Relaxed structures: CaBe2Ge2

In CaBe2Ge2, one Ge atom in 12 (5-fold site) was replaced by Ga or In. All runs used one cell of 30 atoms, in which the atoms and the lattice relaxed.

CaBe2Ge2 (Cmme), relaxed in PBEsol (GPAW):
{"group": "Cmme", "cell": {"a": 5.646, "b": 5.655, "c": 9.81}, "sites": [["Be", "4b", 0.25, 0, 0.5], ["Be", "4g", 0, 0.25, 0.865], ["Ca", "4g", 0, 0.25, 0.2539], ["Ge", "4a", 0.25, 0, 0], ["Ge", "4g", 0, 0.25, 0.6327]]}

Ga substituting for Ge (5-fold site) in CaBe2Ge2 (Cmme), 1 in 12, relaxed in PBEsol (GPAW):
{"group": "Cmm2", "cell": {"a": 5.622, "b": 16.933, "c": 9.877}, "sites": [["Be", "2a", 0, 0, 0.1351], ["Be", "2b", 0, 0.5, 0.8636], ["Be", "4c", 0.25, 0.25, 0.5001], ["Be", "4e", 0, 0.167, 0.8641], ["Be", "4e", 0, 0.3334, 0.1355], ["Be", "8f", 0.2488, 0.4162, 0.5014], ["Ca", "2a", 0, 0, 0.7436], ["Ca", "2b", 0, 0.5, 0.254], ["Ca", "4e", 0, 0.166, 0.2543], ["Ca", "4e", 0, 0.3338, 0.7464], ["Ga", "2a", 0, 0, 0.3673], ["Ge", "2b", 0, 0.5, 0.633], ["Ge", "4c", 0.25, 0.25, 0.0002], ["Ge", "4e", 0, 0.1671, 0.6329], ["Ge", "4e", 0, 0.3337, 0.3674], ["Ge", "8f", 0.2498, 0.0834, 0.999]]}

In substituting for Ge (5-fold site) in CaBe2Ge2 (Cmme), 1 in 12, relaxed in PBEsol (GPAW):
{"group": "Cmm2", "cell": {"a": 5.658, "b": 17.016, "c": 9.921}, "sites": [["Be", "2a", 0, 0, 0.1301], ["Be", "2b", 0, 0.5, 0.864], ["Be", "4c", 0.25, 0.25, 0.4996], ["Be", "4e", 0, 0.1675, 0.8644], ["Be", "4e", 0, 0.3337, 0.1327], ["Be", "8f", 0.2296, 0.4097, 0.5069], ["Ca", "2a", 0, 0, 0.7397], ["Ca", "2b", 0, 0.5, 0.2485], ["Ca", "4e", 0, 0.1675, 0.2507], ["Ca", "4e", 0, 0.3337, 0.7508], ["Ge", "2b", 0, 0.5, 0.6348], ["Ge", "4c", 0.25, 0.25, 0.9999], ["Ge", "4e", 0, 0.1681, 0.6335], ["Ge", "4e", 0, 0.332, 0.3638], ["Ge", "8f", 0.2491, 0.0834, 0.9973], ["In", "2a", 0, 0, 0.3757]]}
